Computed properties of GeCoSi (Pnma)

This crystal was built from TiRuSi (Pnma) by replacing Ti by Ge, then replacing Ru by Co.

We optimised the atoms and lattice with plane-wave r2SCAN in VASP, keeping the symmetry. For comparison we relaxed it with PBEsol (GPAW) and the machine-learned potential PET-OMat-S.

Computing times, on virtual CPUs of a shared Intel Xeon server
Method | k-points | One run
r2SCAN (VASP) | 5×7×5 | not given
r2SCAN (GPAW) | 5×7×5 | 10 min on 8 CPUs
PBEsol (GPAW) | 5×7×5 | 3.4 min on 2 CPUs
TASK (VASP) | 5×7×5 | not given
PET-OMat-S | n/a | under 1 s on 1 CPU
PBEsol+DMFT (w2dynamics) | 8×6×6 | not given
One run is the wall time to compute the 12-atom cell from scratch, at fixed geometry with those k-points, plus any analysis of its bands, orbitals and charges, which differs between methods. DMFT's k-points and times are for primitive cells, which can have fewer atoms, and one run covers its bands and all the iterations of its loop.

The properties listed below are for a state with no moment on Co. The density of states is a broadened average over interpolated bands, and can be 20% or more from the value at the Fermi level itself.

Orthorhombic, Pnma (No. 62), with a = 5.722 Å, b = 4.292 Å, c = 6.534 Å
Si 4c (0.334, 1/4, 0.170)
Ge 4c (0.079, 1/4, 0.870)
Co 4c (0.181, 1/4, 0.504)

Formation energy (eV/atom): r2SCAN gives 0.027, PBEsol gives −0.202, PET-OMat-S gives −0.108
Volume per atom (Å³): r2SCAN gives 13.37, PBEsol gives 13.31, PET-OMat-S gives 13.76
Bulk modulus (GPa): PET-OMat-S gives 131
Density of states within 0.4 eV of E_F (states/eV per atom): r2SCAN gives 0.50, PBEsol gives 0.50

It has no band gap in r2SCAN, and the states at the Fermi level are mainly Co d. Dynamical mean-field theory (PBEsol+DMFT in w2dynamics; U = 7.3 eV and J = 0.88 eV on Co d) describes the paramagnet at 600 K. Such results depend on U and J. The paramagnet is a Fermi liquid. It has a mass enhancement of 1.3 and no large unscreened d moment.

At 0 K, PET-OMat-S finds no imaginary vibration in a supercell of 24 atoms. In r2SCAN it is unstable against its elements.